Relaxed structures: Hf2Nb2CN3

One point defect at a time was put into Hf2Nb2CN3: C vacancy; N-on-C antisite; B interstitial. The perfect cell has 32 atoms. Its lattice was held, and the atoms relaxed.

A neutral C vacancy in Hf2Nb2CN3 (P2/m), 32-atom cell, relaxed in r2SCAN:
{"group": "C2/m", "cell": {"a": 10.694, "b": 12.41, "c": 7.563, "beta": 133.82}, "sites": [["C", "2b", 0, 0.5, 0], ["C", "4g", 0, 0.2495, 0], ["Hf", "8j", 0.2085, 0.3758, 0.249], ["Hf", "8j", 0.2126, 0.1257, 0.2533], ["N", "4f", 0.25, 0.25, 0.5], ["N", "4h", 0, 0.1245, 0.5], ["N", "4h", 0, 0.3734, 0.5], ["N", "4i", 0.2447, 0, 0.4874], ["N", "8j", 0.2486, 0.3739, 0.0001], ["Nb", "4i", 0.043, 0.5, 0.7526], ["Nb", "4i", 0.0458, 0, 0.7525], ["Nb", "8j", 0.0414, 0.247, 0.758]]}

A neutral C vacancy in Hf2Nb2CN3 (P2/m), 32-atom cell, relaxed in PBEsol:
{"group": "C2/m", "cell": {"a": 10.639, "b": 12.339, "c": 7.52, "beta": 134.01}, "sites": [["C", "2b", 0, 0.5, 0], ["C", "4g", 0, 0.2492, 0], ["Hf", "8j", 0.2086, 0.3754, 0.2498], ["Hf", "8j", 0.2126, 0.1255, 0.2532], ["N", "4f", 0.25, 0.25, 0.5], ["N", "4h", 0, 0.1251, 0.5], ["N", "4h", 0, 0.3732, 0.5], ["N", "4i", 0.2438, 0, 0.4869], ["N", "8j", 0.2487, 0.3746, 0.0001], ["Nb", "4i", 0.042, 0.5, 0.7514], ["Nb", "4i", 0.0451, 0, 0.7496], ["Nb", "8j", 0.0419, 0.2475, 0.7576]]}

A neutral N-on-C antisite in Hf2Nb2CN3 (P2/m), 32-atom cell, relaxed in r2SCAN:
{"group": "C2/m", "cell": {"a": 10.694, "b": 12.41, "c": 7.563, "beta": 133.82}, "sites": [["C", "2b", 0, 0.5, 0], ["C", "4g", 0, 0.2488, 0], ["Hf", "8j", 0.2087, 0.3751, 0.2475], ["Hf", "8j", 0.2097, 0.1243, 0.2505], ["N", "2a", 0, 0, 0], ["N", "4f", 0.25, 0.25, 0.5], ["N", "4h", 0, 0.1239, 0.5], ["N", "4h", 0, 0.3741, 0.5], ["N", "4i", 0.2489, 0, 0.4976], ["N", "8j", 0.2488, 0.1246, 0.9996], ["Nb", "4i", 0.0405, 0, 0.7491], ["Nb", "4i", 0.0422, 0.5, 0.7549], ["Nb", "8j", 0.0416, 0.2493, 0.7554]]}

A neutral N-on-C antisite in Hf2Nb2CN3 (P2/m), 32-atom cell, relaxed in PBEsol:
{"group": "C2/m", "cell": {"a": 10.639, "b": 12.339, "c": 7.52, "beta": 134.01}, "sites": [["C", "2b", 0, 0.5, 0], ["C", "4g", 0, 0.2489, 0], ["Hf", "8j", 0.209, 0.375, 0.2482], ["Hf", "8j", 0.2097, 0.1244, 0.2508], ["N", "2a", 0, 0, 0], ["N", "4f", 0.25, 0.25, 0.5], ["N", "4h", 0, 0.1238, 0.5], ["N", "4h", 0, 0.3743, 0.5], ["N", "4i", 0.2487, 0, 0.4978], ["N", "8j", 0.2491, 0.1246, 0.9997], ["Nb", "4i", 0.0406, 0, 0.7495], ["Nb", "4i", 0.0422, 0.5, 0.7545], ["Nb", "8j", 0.0418, 0.2495, 0.7547]]}

A neutral B interstitial in Hf2Nb2CN3 (P2/m), 32-atom cell, relaxed in r2SCAN:
33
Lattice="-5.2894 0 5.4056 5.4038 0 5.5103 5.3466 6.205 0.0523" pbc="T T T"
Hf 0.831 1.56 1.36
Nb 3.524 3.16 1.36
N -0.061 0.009 2.733
N 2.638 1.614 2.75
N 0.1 2.974 2.82
N 5.285 3.121 2.785
N 2.607 4.667 2.753
Nb -3.609 0.009 4.1
Nb 1.71 0.014 4.132
Hf -0.926 1.566 4.088
Hf 4.42 1.564 4.14
Nb 1.738 3.121 4.153
Hf 4.419 4.667 4.152
N 2.64 1.493 5.448
N -2.707 1.636 5.396
N 2.628 4.667 5.433
C -0.033 0.014 5.467
C 5.337 0.025 5.525
C -0.01 3.104 5.473
C 5.313 3.116 5.52
N 7.991 4.667 5.583
Nb -1.795 0.222 6.744
Hf 0.888 1.57 6.818
Nb 3.552 2.908 6.796
Hf 0.869 4.667 6.832
Hf 6.133 4.667 6.921
Nb 8.928 6.175 6.871
N 4.037 4.667 7.557
N 2.695 1.515 8.208
B 2.752 4.667 8.188
N 0.157 0.156 8.278
Nb 1.767 3.116 9.589
Hf 4.536 4.667 9.66

A neutral B interstitial in Hf2Nb2CN3 (P2/m), 32-atom cell, relaxed in PBEsol:
33
Lattice="-5.2699 0 5.3651 5.3683 0 5.4537 5.3191 6.1694 0.0443" pbc="T T T"
Nb 3.495 3.138 1.346
Hf 0.829 1.551 1.352
N -0.064 0.009 2.707
N 2.616 1.604 2.724
N 2.59 4.641 2.728
N 0.091 2.965 2.797
N 5.255 3.103 2.752
Hf -0.931 1.558 4.047
Nb -3.59 0.015 4.071
Nb 1.694 0.017 4.092
Hf 4.388 1.554 4.092
Nb 1.729 3.097 4.115
Hf 4.386 4.641 4.104
N -2.704 1.632 5.349
C -0.039 0.017 5.415
N 2.615 1.479 5.393
C -0.019 3.084 5.426
N 2.611 4.641 5.396
C 5.3 0.027 5.47
C 5.28 3.095 5.46
N 7.939 4.641 5.512
Nb -1.792 0.215 6.679
Nb 3.527 2.897 6.723
Hf 0.879 1.56 6.762
Hf 0.855 4.641 6.771
Nb 8.863 6.143 6.799
Hf 6.1 4.641 6.853
N 4.02 4.641 7.488
N 2.666 1.507 8.133
B 2.728 4.641 8.105
N 0.141 0.147 8.206
Nb 1.743 3.094 9.501
Hf 4.5 4.641 9.574
